Relaxed structures: Mg2In3

Biaxial strain was applied to Mg2In3 in the (11-20) plane. Positive strain is tensile. The atoms and the rest of the lattice relaxed, so that the only stress is the imposed one.

Mg2In3 (R-3m), relaxed in r2SCAN (VASP):
{"group": "R-3m", "cell": {"a": 3.397, "c": 35.661}, "sites": [["In", "3a", 0, 0, 0], ["In", "6c", 0, 0, 0.2012], ["Mg", "6c", 0, 0, 0.3988]]}

Mg2In3 (R-3m), -1.5% biaxial strain in the (11-20) plane, relaxed in r2SCAN (VASP):
{"group": "C2/m", "cell": {"a": 5.795, "b": 3.453, "c": 11.87, "beta": 99.37}, "sites": [["In", "2a", 0, 0, 0], ["In", "4i", 0.198, 0, 0.6038], ["Mg", "4i", 0.099, 0.5, 0.804]]}

Mg2In3 (R-3m), -1.5% biaxial strain in the (11-20) plane, relaxed in PBEsol (VASP):
{"group": "C2/m", "cell": {"a": 5.737, "b": 3.406, "c": 11.929, "beta": 99.22}, "sites": [["In", "2a", 0, 0, 0], ["In", "4i", 0.1986, 0, 0.6035], ["Mg", "4i", 0.0995, 0.5, 0.8035]]}

Mg2In3 (R-3m), -3% biaxial strain in the (11-20) plane, relaxed in r2SCAN (VASP):
{"group": "C2/m", "cell": {"a": 5.706, "b": 3.547, "c": 11.689, "beta": 99.37}, "sites": [["In", "2a", 0, 0, 0], ["In", "4i", 0.1974, 0, 0.6026], ["Mg", "4i", 0.0973, 0.5, 0.8026]]}

Mg2In3 (R-3m), -3% biaxial strain in the (11-20) plane, relaxed in PBEsol (VASP):
{"group": "C2/m", "cell": {"a": 5.649, "b": 3.498, "c": 11.747, "beta": 99.22}, "sites": [["In", "2a", 0, 0, 0], ["In", "4i", 0.1973, 0, 0.6027], ["Mg", "4i", 0.0977, 0.5, 0.8025]]}

Mg2In3 (R-3m), -4.5% biaxial strain in the (11-20) plane, relaxed in r2SCAN (VASP):
{"group": "C2/m", "cell": {"a": 5.618, "b": 3.616, "c": 11.508, "beta": 99.37}, "sites": [["In", "2a", 0, 0, 0], ["In", "4i", 0.1976, 0, 0.6027], ["Mg", "4i", 0.0973, 0.5, 0.8022]]}

Mg2In3 (R-3m), -4.5% biaxial strain in the (11-20) plane, relaxed in PBEsol (VASP):
{"group": "C2/m", "cell": {"a": 5.562, "b": 3.568, "c": 11.566, "beta": 99.22}, "sites": [["In", "2a", 0, 0, 0], ["In", "4i", 0.1981, 0, 0.6024], ["Mg", "4i", 0.0981, 0.5, 0.8017]]}

Mg2In3 (R-3m), -4.5% biaxial strain in the (11-20) plane, other dimensions held, relaxed in r2SCAN (VASP):
{"group": "C2/m", "cell": {"a": 5.618, "b": 3.397, "c": 11.508, "beta": 99.37}, "sites": [["In", "2a", 0, 0, 0], ["In", "4i", 0.1976, 0, 0.6041], ["Mg", "4i", 0.0982, 0.5, 0.8036]]}

Mg2In3 (R-3m), -4.5% biaxial strain in the (11-20) plane, other dimensions held, relaxed in PBEsol (VASP):
{"group": "C2/m", "cell": {"a": 5.562, "b": 3.362, "c": 11.566, "beta": 99.22}, "sites": [["In", "2a", 0, 0, 0], ["In", "4i", 0.1978, 0, 0.604], ["Mg", "4i", 0.0985, 0.5, 0.8035]]}
